Relaxed structures from a DFT study of interstitial F in WS2 (P63/mmc)

They can include metastable forms and reference structures, such as a clean host or a free molecule. Learned potentials proposed many of the starting structures, and made any amorphous part.

A periodic cell (FS36W18, charge +1), relaxed in HSE06:
55
Lattice="9.5115 0 0 4.7557 8.2372 0 0 0 12.4942" pbc="T T T"
S 1.575 0.911 1.701
S 4.768 0.911 1.701
S 7.927 0.919 1.679
S 3.172 3.675 1.7
S 6.339 3.661 1.677
S 9.514 3.66 1.678
S 4.759 6.407 1.678
S 7.926 6.413 1.678
S 11.095 6.408 1.678
W 3.166 1.827 3.226
W 6.341 1.828 3.224
W 9.503 1.828 3.224
W 4.755 4.576 3.223
W 7.922 4.574 3.212
W 11.09 4.576 3.222
W 6.335 7.315 3.224
W 9.509 7.316 3.223
W 12.678 7.318 3.215
S 1.584 0.915 4.762
S 4.759 0.915 4.762
S 7.926 0.911 4.758
S 3.171 3.665 4.761
S 6.347 3.666 4.756
S 9.508 3.665 4.755
S 4.753 6.409 4.758
S 7.927 6.403 4.756
S 11.101 6.409 4.757
S 3.174 1.833 7.805
S 6.366 1.841 7.761
S 9.486 1.837 7.76
S 4.778 4.592 7.761
S 7.929 4.578 7.791
S 11.075 4.594 7.758
S 6.333 7.295 7.758
S 9.518 7.293 7.757
S 12.677 7.317 7.79
W 1.52 0.877 9.289
W 4.834 0.871 9.292
W 7.93 0.931 9.321
W 6.342 3.663 9.323
W 9.524 3.659 9.321
W 3.172 3.754 9.295
W 4.771 6.403 9.322
W 7.93 6.422 9.32
W 11.085 6.4 9.322
S 3.173 1.83 10.572
S 6.353 1.829 10.865
S 9.501 1.826 10.864
S 4.763 4.587 10.867
S 7.931 4.579 10.857
S 11.086 4.586 10.873
S 6.333 7.313 10.864
S 9.516 7.307 10.871
S 12.678 7.318 10.86
F 3.156 1.805 12.134

A periodic cell (FS36W18, charge -1), relaxed in HSE06:
55
Lattice="9.5115 0 0 4.7557 8.2372 0 0 0 12.4942" pbc="T T T"
F 14.255 8.222 0.011
S 9.514 3.661 1.639
S 7.923 6.416 1.638
S 11.101 6.414 1.64
S 1.607 0.933 1.656
S 4.759 0.932 1.66
S 7.908 0.93 1.657
S 3.181 3.663 1.661
S 6.332 3.661 1.661
S 4.755 6.386 1.66
W 3.169 1.833 3.213
W 6.337 1.835 3.214
W 9.509 1.827 3.181
W 4.754 4.572 3.216
W 7.925 4.579 3.18
W 11.093 4.577 3.182
W 6.333 7.325 3.181
W 9.507 7.322 3.181
W 12.681 7.323 3.183
S 1.579 0.915 4.731
S 4.757 0.906 4.74
S 7.936 0.916 4.731
S 3.157 3.673 4.742
S 6.359 3.674 4.742
S 9.512 3.667 4.718
S 4.758 6.42 4.732
S 7.927 6.412 4.716
S 11.095 6.411 4.718
S 7.911 4.564 7.747
S 11.108 4.563 7.745
S 9.509 7.333 7.745
S 3.172 1.828 7.768
S 6.34 1.827 7.77
S 9.509 1.817 7.757
S 4.756 4.573 7.77
S 6.33 7.321 7.757
S 12.69 7.322 7.756
W 1.586 0.914 9.305
W 4.76 0.916 9.305
W 7.931 0.91 9.307
W 3.175 3.661 9.305
W 6.343 3.661 9.307
W 9.513 3.664 9.274
W 4.758 6.41 9.308
W 7.931 6.404 9.274
W 11.096 6.404 9.272
S 3.167 1.825 10.846
S 6.343 1.823 10.848
S 9.512 1.848 10.827
S 4.753 4.575 10.848
S 7.935 4.577 10.827
S 11.086 4.576 10.826
S 6.362 7.308 10.829
S 9.511 7.306 10.826
S 12.655 7.303 10.829

A periodic cell (FS36W18, atomic moments summing to 1 μB), relaxed in HSE06:
55
Lattice="9.5115 0 0 4.7557 8.2372 0 0 0 12.4942" pbc="T T T"
F 14.259 8.227 0.006
S 9.514 3.66 1.648
S 7.924 6.414 1.648
S 11.102 6.413 1.648
S 1.603 0.926 1.667
S 4.76 0.928 1.667
S 7.913 0.925 1.668
S 3.181 3.663 1.667
S 6.336 3.661 1.668
S 4.756 6.397 1.669
W 3.169 1.833 3.215
W 6.336 1.834 3.217
W 9.508 1.824 3.189
W 4.753 4.574 3.218
W 7.925 4.578 3.187
W 11.09 4.577 3.187
W 6.332 7.325 3.189
W 9.507 7.319 3.187
W 12.681 7.324 3.191
S 1.581 0.918 4.735
S 4.757 0.908 4.74
S 7.933 0.919 4.735
S 3.159 3.674 4.741
S 6.356 3.675 4.741
S 9.513 3.667 4.72
S 4.757 6.421 4.736
S 7.928 6.413 4.721
S 11.094 6.411 4.721
S 7.912 4.562 7.746
S 11.107 4.563 7.746
S 9.51 7.329 7.747
S 3.172 1.827 7.766
S 6.339 1.825 7.766
S 9.51 1.817 7.752
S 4.754 4.57 7.767
S 6.334 7.319 7.753
S 12.687 7.319 7.752
W 1.586 0.913 9.296
W 4.76 0.918 9.299
W 7.934 0.912 9.298
W 3.176 3.661 9.3
W 6.342 3.66 9.3
W 9.514 3.664 9.271
W 4.758 6.413 9.298
W 7.932 6.404 9.271
W 11.098 6.405 9.271
S 3.165 1.825 10.839
S 6.342 1.824 10.839
S 9.511 1.841 10.818
S 4.753 4.578 10.839
S 7.931 4.577 10.82
S 11.087 4.575 10.82
S 6.355 7.312 10.819
S 9.508 7.31 10.82
S 12.664 7.311 10.82

A periodic cell (FS36W18, atomic moments summing to 0.8 μB), relaxed in HSE06:
55
Lattice="9.5115 0 0 4.7557 8.2372 0 0 0 12.4942" pbc="T T T"
S 4.78 0.915 1.739
S 7.93 0.925 1.709
S 3.176 3.671 1.727
S 6.344 3.664 1.707
S 9.518 3.66 1.708
S 4.762 6.411 1.707
S 7.927 6.422 1.709
S 11.099 6.412 1.703
S 1.551 0.903 1.76
W 4.754 4.578 3.25
W 7.928 4.581 3.24
W 11.098 4.58 3.248
W 12.68 7.322 3.242
W 3.166 1.827 3.261
W 6.345 1.832 3.258
W 9.498 1.832 3.267
W 6.332 7.314 3.265
W 9.516 7.321 3.253
S 1.581 0.916 4.801
S 4.764 0.918 4.793
S 7.924 0.911 4.793
S 3.174 3.669 4.787
S 6.352 3.674 4.781
S 9.512 3.677 4.785
S 4.748 6.407 4.788
S 7.935 6.406 4.786
S 11.105 6.411 4.782
S 3.173 1.833 7.68
S 6.365 1.842 7.729
S 9.494 1.84 7.731
S 4.779 4.594 7.726
S 11.075 4.591 7.724
S 6.341 7.304 7.73
S 9.512 7.3 7.725
S 7.928 4.578 7.752
S 12.681 7.322 7.752
W 1.578 0.912 9.236
W 4.782 0.907 9.229
W 3.175 3.695 9.224
W 7.934 0.924 9.283
W 6.347 3.666 9.283
W 9.518 3.665 9.282
W 4.766 6.413 9.282
W 7.931 6.414 9.283
W 11.096 6.409 9.281
S 3.182 1.842 10.617
S 6.335 1.825 10.813
S 9.522 1.825 10.815
S 4.748 4.575 10.812
S 7.928 4.577 10.825
S 11.106 4.573 10.813
S 6.341 7.334 10.815
S 9.513 7.332 10.814
S 12.68 7.32 10.823
F 3.054 1.656 12.433

A periodic cell (FS36W18, charge +1), relaxed in DD-RSH-CAM:
55
Lattice="9.5115 0 0 4.7557 8.2372 0 0 0 12.4942" pbc="T T T"
S 1.575 0.915 1.706
S 4.769 0.913 1.707
S 7.926 0.922 1.684
S 3.172 3.669 1.7
S 6.34 3.662 1.682
S 9.513 3.662 1.682
S 4.758 6.41 1.683
S 7.926 6.415 1.683
S 11.095 6.41 1.682
W 3.166 1.828 3.231
W 6.341 1.83 3.229
W 9.502 1.83 3.228
W 4.753 4.576 3.224
W 7.921 4.576 3.216
W 11.09 4.577 3.223
W 6.335 7.317 3.228
W 9.508 7.317 3.228
W 12.678 7.32 3.218
S 1.584 0.917 4.765
S 4.759 0.917 4.766
S 7.927 0.913 4.761
S 3.171 3.667 4.761
S 6.345 3.669 4.758
S 9.509 3.668 4.757
S 4.752 6.41 4.759
S 7.927 6.405 4.759
S 11.102 6.409 4.759
S 3.174 1.835 7.809
S 6.373 1.849 7.756
S 9.479 1.843 7.756
S 4.777 4.595 7.762
S 7.929 4.581 7.797
S 11.075 4.596 7.759
S 6.328 7.292 7.755
S 9.52 7.286 7.751
S 12.675 7.319 7.794
W 1.511 0.873 9.281
W 4.844 0.866 9.281
W 7.93 0.936 9.32
W 6.34 3.665 9.324
W 9.528 3.66 9.323
W 3.172 3.76 9.298
W 4.771 6.404 9.323
W 7.93 6.428 9.319
W 11.083 6.4 9.323
S 3.176 1.815 10.542
S 6.349 1.829 10.862
S 9.502 1.826 10.862
S 4.76 4.588 10.87
S 7.931 4.584 10.854
S 11.087 4.588 10.876
S 6.329 7.318 10.863
S 9.518 7.312 10.869
S 12.676 7.321 10.857
F 3.173 1.733 12.096

A periodic cell (FS36W18, charge -1), relaxed in DD-RSH-CAM:
55
Lattice="9.5115 0 0 4.7557 8.2372 0 0 0 12.4942" pbc="T T T"
S 9.513 3.661 1.635
S 7.923 6.414 1.635
S 11.1 6.413 1.636
S 1.612 0.935 1.655
S 4.758 0.93 1.656
S 7.909 0.929 1.652
S 3.181 3.663 1.656
S 6.332 3.661 1.656
S 4.755 6.394 1.651
W 3.17 1.834 3.209
W 6.338 1.833 3.208
W 9.509 1.825 3.175
W 4.754 4.577 3.208
W 7.923 4.576 3.177
W 11.091 4.576 3.178
W 6.334 7.326 3.175
W 9.507 7.321 3.177
W 12.68 7.323 3.177
S 1.579 0.915 4.727
S 4.758 0.905 4.736
S 7.936 0.915 4.726
S 3.159 3.674 4.736
S 6.355 3.672 4.735
S 9.512 3.664 4.713
S 4.758 6.421 4.726
S 7.926 6.411 4.712
S 11.095 6.41 4.713
S 3.172 1.827 7.775
S 6.339 1.825 7.777
S 9.508 1.817 7.762
S 4.754 4.572 7.777
S 7.909 4.563 7.752
S 11.108 4.563 7.752
S 6.33 7.32 7.762
S 9.509 7.331 7.753
S 12.688 7.321 7.762
W 1.587 0.914 9.309
W 4.759 0.914 9.312
W 7.932 0.912 9.312
W 3.174 3.66 9.312
W 6.342 3.659 9.313
W 9.512 3.666 9.277
W 4.757 6.41 9.314
W 7.931 6.402 9.279
W 11.097 6.404 9.279
S 9.513 1.856 10.825
S 7.933 4.576 10.833
S 11.086 4.576 10.833
S 6.365 7.306 10.829
S 9.509 7.305 10.833
S 12.655 7.304 10.833
S 3.166 1.823 10.854
S 6.342 1.822 10.855
S 4.753 4.575 10.855
F 9.512 0.003 12.486

A periodic cell (FS36W18, atomic moments summing to 1 μB), relaxed in DD-RSH-CAM:
55
Lattice="9.5115 0 0 4.7557 8.2372 0 0 0 12.4942" pbc="T T T"
S 9.514 3.66 1.642
S 7.924 6.413 1.642
S 11.102 6.412 1.642
S 1.607 0.929 1.663
S 4.759 0.928 1.661
S 7.912 0.926 1.662
S 3.18 3.663 1.661
S 6.335 3.661 1.662
S 4.756 6.398 1.661
W 3.169 1.832 3.211
W 6.337 1.832 3.211
W 9.508 1.824 3.182
W 4.753 4.577 3.211
W 7.924 4.577 3.181
W 11.09 4.576 3.182
W 6.332 7.326 3.182
W 9.506 7.319 3.182
W 12.681 7.324 3.184
S 1.581 0.918 4.729
S 4.757 0.908 4.734
S 7.934 0.918 4.729
S 3.16 3.675 4.734
S 6.354 3.674 4.734
S 9.512 3.666 4.714
S 4.757 6.421 4.729
S 7.927 6.412 4.714
S 11.094 6.411 4.715
S 3.172 1.826 7.773
S 6.338 1.824 7.774
S 9.509 1.817 7.758
S 4.753 4.57 7.774
S 7.911 4.562 7.753
S 11.107 4.563 7.753
S 6.333 7.318 7.759
S 9.51 7.329 7.754
S 12.686 7.319 7.759
W 1.586 0.913 9.303
W 4.76 0.917 9.307
W 7.933 0.912 9.305
W 3.176 3.66 9.307
W 6.341 3.659 9.307
W 9.513 3.664 9.275
W 4.758 6.412 9.306
W 7.931 6.403 9.276
W 11.099 6.405 9.278
S 3.165 1.824 10.847
S 6.342 1.823 10.847
S 9.511 1.848 10.82
S 4.752 4.577 10.847
S 7.931 4.576 10.826
S 11.086 4.575 10.827
S 6.359 7.309 10.822
S 9.508 7.308 10.827
S 12.662 7.309 10.826
F 0 0.001 12.49

A periodic cell (FS36W18, atomic moments summing to 0.9 μB), relaxed in DD-RSH-CAM:
55
Lattice="9.5115 0 0 4.7557 8.2372 0 0 0 12.4942" pbc="T T T"
S 4.782 0.915 1.742
S 7.93 0.925 1.706
S 3.177 3.676 1.731
S 6.344 3.664 1.703
S 9.519 3.659 1.705
S 4.763 6.41 1.704
S 7.927 6.422 1.706
S 11.099 6.412 1.7
S 1.547 0.901 1.766
W 4.756 4.579 3.248
W 7.929 4.581 3.236
W 11.096 4.581 3.246
W 9.516 7.32 3.25
W 12.68 7.322 3.238
W 3.166 1.827 3.262
W 6.346 1.832 3.255
W 9.495 1.832 3.266
W 6.333 7.311 3.263
S 1.581 0.916 4.798
S 4.764 0.918 4.79
S 7.923 0.91 4.789
S 3.175 3.67 4.785
S 6.353 3.674 4.778
S 9.512 3.677 4.782
S 4.748 6.407 4.785
S 7.936 6.405 4.782
S 11.106 6.412 4.778
S 3.172 1.832 7.687
S 6.363 1.84 7.729
S 9.496 1.838 7.731
S 4.777 4.592 7.726
S 7.928 4.578 7.75
S 11.077 4.59 7.724
S 6.341 7.306 7.73
S 9.512 7.302 7.726
S 12.681 7.321 7.75
W 1.58 0.913 9.242
W 4.779 0.909 9.235
W 3.175 3.692 9.23
W 7.934 0.923 9.281
W 6.347 3.666 9.281
W 9.519 3.664 9.28
W 4.766 6.412 9.28
W 7.932 6.414 9.281
W 11.095 6.409 9.28
S 3.18 1.843 10.643
S 6.336 1.825 10.812
S 9.521 1.825 10.814
S 4.75 4.575 10.81
S 7.928 4.576 10.821
S 11.104 4.574 10.812
S 6.341 7.333 10.814
S 9.512 7.332 10.814
S 12.681 7.32 10.819
F 3.048 1.666 12.466

A periodic cell (FS36W18, charge +1), relaxed in r2SCAN+rVV10:
55
Lattice="9.5115 0 0 4.7557 8.2372 0 0 0 12.4942" pbc="T T T"
S 6.34 3.662 1.648
S 9.514 3.662 1.649
S 4.759 6.41 1.649
S 7.927 6.416 1.649
S 11.096 6.41 1.649
S 1.57 0.912 1.682
S 4.774 0.911 1.682
S 7.927 0.922 1.651
S 3.172 3.676 1.674
W 3.167 1.829 3.221
W 6.344 1.831 3.219
W 9.502 1.831 3.219
W 4.756 4.578 3.214
W 7.923 4.577 3.203
W 11.09 4.579 3.213
W 6.335 7.316 3.218
W 9.51 7.316 3.217
W 12.679 7.32 3.207
S 1.583 0.917 4.776
S 4.76 0.917 4.777
S 7.927 0.912 4.773
S 3.172 3.668 4.772
S 6.347 3.669 4.769
S 9.509 3.669 4.769
S 4.752 6.41 4.771
S 7.927 6.405 4.77
S 11.102 6.41 4.77
S 6.369 1.846 7.747
S 9.483 1.841 7.747
S 11.074 4.593 7.749
S 6.331 7.293 7.745
S 9.516 7.288 7.743
S 3.173 1.836 7.78
S 4.776 4.592 7.752
S 7.928 4.579 7.782
S 12.675 7.317 7.782
W 1.518 0.876 9.287
W 4.835 0.869 9.287
W 7.929 0.933 9.332
W 6.342 3.664 9.334
W 9.522 3.66 9.333
W 3.17 3.755 9.301
W 4.77 6.403 9.334
W 7.928 6.421 9.329
W 11.084 6.401 9.335
S 3.175 1.823 10.572
S 6.344 1.828 10.893
S 9.507 1.826 10.893
S 4.759 4.583 10.9
S 7.929 4.58 10.891
S 11.087 4.583 10.906
S 6.335 7.321 10.893
S 9.512 7.316 10.899
S 12.677 7.32 10.892
F 3.174 1.746 12.114
